Computed properties of Sn3STe2 (P3m1)

This crystal was modelled from Pb3STe2 (P-3m1; itself made from PbTe by substitution) by replacing Pb by Sn, then rearranging the S and Te atoms into a pattern of space group P3m1.

Method
We optimised the atoms and lattice with plane-wave PBE in our DFT code, keeping the symmetry. For comparison we relaxed it with the machine-learned potential PET-OMAD-S and LDA (VASP).

Computing times, on virtual CPUs of a shared Intel Xeon (Granite Rapids) server
Method | k-points | One run
PBE (our DFT code) | 8×8×2 | 3.5 min on 1 CPU
LDA (VASP) | 8×8×2 | not given
r2SCAN (VASP) | 8×8×2 | not given
PET-OMAD-S | n/a | under 1 s on 1 CPU
One run is the wall time to compute the 12-atom cell from scratch, at fixed geometry with those k-points, plus any analysis of its bands, orbitals and charges, which differs between methods.

A machine-learned potential finds that this structure, once disturbed, distorts and gains at least 5 meV per atom. The relaxed crystal lies within 0.1 Å of the higher symmetry P-3m1. In a test of crystals so near a higher symmetry, about one in twenty had stopped over 1 meV per atom short of its minimum. The density of states is a broadened average over interpolated bands, and can be 20% or more from the value at the Fermi level itself. The formation energy's elemental references include the S8 molecule.

Structure
data_Sn3STe2
_symmetry_space_group_name_H-M 'P3m1'
_symmetry_Int_Tables_number 156
_cell_length_a 4.4
_cell_length_b 4.4
_cell_length_c 21.488
_cell_angle_alpha 90
_cell_angle_beta 90
_cell_angle_gamma 120
loop_
_atom_site_label
_atom_site_fract_x
_atom_site_fract_y
_atom_site_fract_z
S1 0 0 0.9902
Te1 0 0 0.5058
Te2 0.6667 0.3333 0.3284
S2 0.6667 0.3333 0.8445
Te3 0.3333 0.6667 0.1505
Te4 0.3333 0.6667 0.6837
Sn1 0.3333 0.6667 0.4162
Sn2 0.3333 0.6667 0.9161
Sn3 0.6667 0.3333 0.0598
Sn4 0.6667 0.3333 0.594
Sn5 0 0 0.2383
Sn6 0 0 0.7725

Properties
Property | Method and value
Formation energy (eV/atom) | PBE gives −0.313, PET-OMAD-S gives −0.336, LDA gives −0.359
Volume per atom (Å³) | PBE gives 30.03, PET-OMAD-S gives 28.27, LDA gives 27.76
Density of states within 0.4 eV of E_F (states/eV per atom) | PBE gives 0.08, LDA gives 0.11

It has no band gap in PBE.

Stability
At 0 K, PET-OMAD-S finds a vibration that is very soft or unstable.